Computed properties of ZrSi2GeO8 (P2/m)

ZrSi2GeO8 was derived from ZrTi3O8 (P2/m; itself made from TiO2 by substitution) by replacing Ti by Ge, then replacing 66.7% of the Ge by Si in an ordered pattern.

Method
PBEsol: plane-wave DFT (VASP), gave the structure
G0W0@PBEsol: many-body GW (VASP), at the PBEsol geometry
MACE-MPA-0: machine-learned potential, relaxed for itself

The G0W0@PBEsol gap is rough, as its k-mesh is coarse.

Properties
Property | PBEsol | G0W0@PBEsol | MACE-MPA-0
Band gap (eV) | 1.41 | 3.46 | n/a
Formation energy (eV/atom) | −2.610 | n/a | −2.603
Volume per atom (Å³) | 9.43 | n/a | 9.65
Mean static permittivity | 18.4 | n/a | n/a

In PBEsol the gap is direct; the valence edge is mainly O p; the conduction edge is mainly Zr d. TASK in the program GPAW has no result, as it didn't converge within the allowed steps.

Stability
At 0 K, PBEsol finds no imaginary vibration at the zone centre. Its PBEsol energy of mixing from ZrGe3O8 and ZrSi3O8 in the P2/m structure is +9 meV/atom.

Structure
data_ZrSi2GeO8
_symmetry_space_group_name_H-M 'P2/m'
_symmetry_Int_Tables_number 10
_cell_length_a 4.42
_cell_length_b 2.87
_cell_length_c 8.921
_cell_angle_alpha 90
_cell_angle_beta 90.76
_cell_angle_gamma 90
loop_
_atom_site_label
_atom_site_fract_x
_atom_site_fract_y
_atom_site_fract_z
O1 0.6976 0.5 0.0984
O2 0.1834 0 0.1452
O3 0.271 0.5 0.3837
O4 0.1837 0 0.675
Ge1 0.5 0 0
Si1 0.0031 0.5 0.7649
Zr1 0.5 0 0.5

Computing times, on virtual CPUs of a shared server
Method | k-points | One run
PBEsol (VASP) | 6×9×3 | not given
PBE0@PBE (GPAW) | 3×5×2 | 6 min on 2 CPUs
G0W0@PBEsol (VASP) | 3×4×1 | not given
MACE-MPA-0 | n/a | under 1 s on 1 CPU
One run is the wall time to compute the 12-atom cell from scratch, at fixed geometry with those k-points, plus any analysis of its bands, orbitals and charges, which differs between methods.